Relaxed structures: ZrNiSi

In ZrNiSi, one Ni atom in 8 was replaced by Al, Cu or Pt. All runs used one cell of 24 atoms, in which the atoms and the lattice relaxed.

ZrNiSi (P4/nmm), relaxed in PBEsol (our DFT code):
{"group": "P4/nmm", "origin": 2, "cell": {"a": 3.742, "c": 6.347}, "sites": [["Ni", "2a", 0.25, 0.75, 0], ["Si", "2c", 0.25, 0.25, 0.774], ["Zr", "2c", 0.25, 0.25, 0.333]]}

ZrNiSi (P4/nmm), relaxed in SOGGA (VASP):
{"group": "P4/nmm", "origin": 2, "cell": {"a": 3.733, "c": 6.339}, "sites": [["Ni", "2a", 0.25, 0.75, 0], ["Si", "2c", 0.25, 0.25, 0.7743], ["Zr", "2c", 0.25, 0.25, 0.3333]]}

ZrNiSi (P4/nmm), relaxed in r2SCAN+rVV10 (our DFT code):
{"group": "P4/nmm", "origin": 2, "cell": {"a": 3.757, "c": 6.365}, "sites": [["Ni", "2a", 0.25, 0.75, 0], ["Si", "2c", 0.25, 0.25, 0.7756], ["Zr", "2c", 0.25, 0.25, 0.3321]]}

ZrNiSi (P4/nmm), relaxed in HSE06 (our DFT code):
{"group": "P4/nmm", "origin": 2, "cell": {"a": 3.772, "c": 6.337}, "sites": [["Ni", "2a", 0.25, 0.75, 0], ["Si", "2c", 0.25, 0.25, 0.7738], ["Zr", "2c", 0.25, 0.25, 0.3289]]}

Al substituting for Ni in ZrNiSi (P4/nmm), 1 in 8, relaxed in r2SCAN (our DFT code):
{"group": "I-4m2", "cell": {"a": 7.535, "c": 12.906}, "sites": [["Al", "2a", 0, 0, 0], ["Ni", "2b", 0, 0, 0.5], ["Ni", "4f", 0, 0.5, 0.0009], ["Ni", "8g", 0.2443, 0.2443, 0], ["Si", "8i", 0, 0.2526, 0.6074], ["Si", "8i", 0, 0.2568, 0.1187], ["Zr", "8i", 0, 0.2451, 0.3363], ["Zr", "8i", 0, 0.2534, 0.8279]]}

Al substituting for Ni in ZrNiSi (P4/nmm), 1 in 8, relaxed in PBEsol (our DFT code):
{"group": "I-4m2", "cell": {"a": 7.486, "c": 12.842}, "sites": [["Al", "2a", 0, 0, 0], ["Ni", "2b", 0, 0, 0.5], ["Ni", "4f", 0, 0.5, 0.0009], ["Ni", "8g", 0.2448, 0.2448, 0], ["Si", "8i", 0, 0.2528, 0.6084], ["Si", "8i", 0, 0.257, 0.1197], ["Zr", "8i", 0, 0.2452, 0.3357], ["Zr", "8i", 0, 0.2529, 0.8274]]}

Al substituting for Ni in ZrNiSi (P4/nmm), 1 in 8, relaxed in SOGGA (VASP):
{"group": "I-4m2", "cell": {"a": 7.468, "c": 12.828}, "sites": [["Al", "2a", 0, 0, 0], ["Ni", "2b", 0, 0, 0.5], ["Ni", "4f", 0, 0.5, 0.001], ["Ni", "8g", 0.245, 0.245, 0], ["Si", "8i", 0, 0.2529, 0.6083], ["Si", "8i", 0, 0.2572, 0.1196], ["Zr", "8i", 0, 0.2452, 0.3355], ["Zr", "8i", 0, 0.2528, 0.8273]]}

Al substituting for Ni in ZrNiSi (P4/nmm), 1 in 8, relaxed in r2SCAN+rVV10 (our DFT code):
{"group": "I-4m2", "cell": {"a": 7.515, "c": 12.883}, "sites": [["Al", "2a", 0, 0, 0], ["Ni", "2b", 0, 0, 0.5], ["Ni", "4f", 0, 0.5, 0.0009], ["Ni", "8g", 0.2445, 0.2445, 0], ["Si", "8i", 0, 0.2526, 0.6075], ["Si", "8i", 0, 0.2568, 0.1187], ["Zr", "8i", 0, 0.2452, 0.3361], ["Zr", "8i", 0, 0.2532, 0.8277]]}

Al substituting for Ni in ZrNiSi (P4/nmm), 1 in 8, relaxed in HSE06 (our DFT code):
{"group": "I-4m2", "cell": {"a": 7.545, "c": 12.824}, "sites": [["Al", "2a", 0, 0, 0], ["Ni", "2b", 0, 0, 0.5], ["Ni", "4f", 0, 0.5, 0.0012], ["Ni", "8g", 0.2428, 0.2428, 0], ["Si", "8i", 0, 0.2528, 0.6079], ["Si", "8i", 0, 0.2568, 0.1198], ["Zr", "8i", 0, 0.2447, 0.3382], ["Zr", "8i", 0, 0.2542, 0.8287]]}

Cu substituting for Ni in ZrNiSi (P4/nmm), 1 in 8, relaxed in r2SCAN (our DFT code):
{"group": "I-4m2", "cell": {"a": 7.555, "c": 12.754}, "sites": [["Cu", "2a", 0, 0, 0], ["Ni", "2b", 0, 0, 0.5], ["Ni", "4f", 0, 0.5, 0.5001], ["Ni", "8g", 0.2496, 0.2496, 0.5], ["Si", "8i", 0, 0.2502, 0.6111], ["Si", "8i", 0, 0.2522, 0.1136], ["Zr", "8i", 0, 0.249, 0.3352], ["Zr", "8i", 0, 0.2516, 0.833]]}

Cu substituting for Ni in ZrNiSi (P4/nmm), 1 in 8, relaxed in PBEsol (our DFT code):
{"group": "I-4m2", "cell": {"a": 7.504, "c": 12.692}, "sites": [["Cu", "2a", 0, 0, 0], ["Ni", "2b", 0, 0, 0.5], ["Ni", "4f", 0, 0.5, 0.5001], ["Ni", "8g", 0.2497, 0.2497, 0.5], ["Si", "8i", 0, 0.2502, 0.612], ["Si", "8i", 0, 0.2521, 0.1144], ["Zr", "8i", 0, 0.2491, 0.3345], ["Zr", "8i", 0, 0.2515, 0.8324]]}

Cu substituting for Ni in ZrNiSi (P4/nmm), 1 in 8, relaxed in SOGGA (VASP):
{"group": "I-4m2", "cell": {"a": 7.484, "c": 12.679}, "sites": [["Cu", "2a", 0, 0, 0], ["Ni", "2b", 0, 0, 0.5], ["Ni", "4f", 0, 0.5, 0.5001], ["Ni", "8g", 0.2497, 0.2497, 0.5], ["Si", "8i", 0, 0.2502, 0.6119], ["Si", "8i", 0, 0.2521, 0.1143], ["Zr", "8i", 0, 0.2491, 0.3343], ["Zr", "8i", 0, 0.2514, 0.8322]]}

Cu substituting for Ni in ZrNiSi (P4/nmm), 1 in 8, relaxed in r2SCAN+rVV10 (our DFT code):
{"group": "I-4m2", "cell": {"a": 7.534, "c": 12.731}, "sites": [["Cu", "2a", 0, 0, 0], ["Ni", "2b", 0, 0, 0.5], ["Ni", "4f", 0, 0.5, 0.5001], ["Ni", "8g", 0.2496, 0.2496, 0.5], ["Si", "8i", 0, 0.2502, 0.6112], ["Si", "8i", 0, 0.2521, 0.1136], ["Zr", "8i", 0, 0.2491, 0.3349], ["Zr", "8i", 0, 0.2515, 0.8328]]}

Cu substituting for Ni in ZrNiSi (P4/nmm), 1 in 8, relaxed in HSE06 (our DFT code):
{"group": "I-4m2", "cell": {"a": 7.568, "c": 12.675}, "sites": [["Cu", "2a", 0, 0, 0], ["Ni", "2b", 0, 0, 0.5], ["Ni", "4f", 0, 0.5, 0.5002], ["Ni", "8g", 0.2498, 0.2498, 0.5], ["Si", "8i", 0, 0.2504, 0.6118], ["Si", "8i", 0, 0.2528, 0.1147], ["Zr", "8i", 0, 0.2488, 0.3368], ["Zr", "8i", 0, 0.2516, 0.8341]]}

Pt substituting for Ni in ZrNiSi (P4/nmm), 1 in 8, relaxed in r2SCAN (our DFT code):
{"group": "I-4m2", "cell": {"a": 7.556, "c": 12.874}, "sites": [["Ni", "2b", 0, 0, 0.5], ["Ni", "4f", 0, 0.5, 0.0014], ["Ni", "8g", 0.2492, 0.2492, 0.5], ["Pt", "2a", 0, 0, 0], ["Si", "8i", 0, 0.2519, 0.6109], ["Si", "8i", 0, 0.2575, 0.1169], ["Zr", "8i", 0, 0.2465, 0.3341], ["Zr", "8i", 0, 0.2516, 0.8316]]}

Pt substituting for Ni in ZrNiSi (P4/nmm), 1 in 8, relaxed in PBEsol (our DFT code):
{"group": "I-4m2", "cell": {"a": 7.505, "c": 12.812}, "sites": [["Ni", "2b", 0, 0, 0.5], ["Ni", "4f", 0, 0.5, 0.0012], ["Ni", "8g", 0.2494, 0.2494, 0.5], ["Pt", "2a", 0, 0, 0], ["Si", "8i", 0, 0.252, 0.6118], ["Si", "8i", 0, 0.2577, 0.1177], ["Zr", "8i", 0, 0.2464, 0.3335], ["Zr", "8i", 0, 0.2511, 0.8311]]}

Pt substituting for Ni in ZrNiSi (P4/nmm), 1 in 8, relaxed in SOGGA (VASP):
{"group": "I-4m2", "cell": {"a": 7.485, "c": 12.797}, "sites": [["Ni", "2b", 0, 0, 0.5], ["Ni", "4f", 0, 0.5, 0.0012], ["Ni", "8g", 0.2496, 0.2496, 0.5], ["Pt", "2a", 0, 0, 0], ["Si", "8i", 0, 0.252, 0.6116], ["Si", "8i", 0, 0.2577, 0.1175], ["Zr", "8i", 0, 0.2464, 0.3334], ["Zr", "8i", 0, 0.2509, 0.831]]}

Pt substituting for Ni in ZrNiSi (P4/nmm), 1 in 8, relaxed in r2SCAN+rVV10 (our DFT code):
{"group": "I-4m2", "cell": {"a": 7.535, "c": 12.852}, "sites": [["Ni", "2b", 0, 0, 0.5], ["Ni", "4f", 0, 0.5, 0.0013], ["Ni", "8g", 0.2493, 0.2493, 0.5], ["Pt", "2a", 0, 0, 0], ["Si", "8i", 0, 0.252, 0.611], ["Si", "8i", 0, 0.2576, 0.1169], ["Zr", "8i", 0, 0.2465, 0.3339], ["Zr", "8i", 0, 0.2515, 0.8314]]}

Pt substituting for Ni in ZrNiSi (P4/nmm), 1 in 8, relaxed in HSE06 (our DFT code):
{"group": "I-4m2", "cell": {"a": 7.553, "c": 12.818}, "sites": [["Ni", "2b", 0, 0, 0.5], ["Ni", "4f", 0, 0.5, 0.0016], ["Ni", "8g", 0.2498, 0.2498, 0.5], ["Pt", "2a", 0, 0, 0], ["Si", "8i", 0, 0.2524, 0.612], ["Si", "8i", 0, 0.2575, 0.118], ["Zr", "8i", 0, 0.2465, 0.3351], ["Zr", "8i", 0, 0.2513, 0.8327]]}
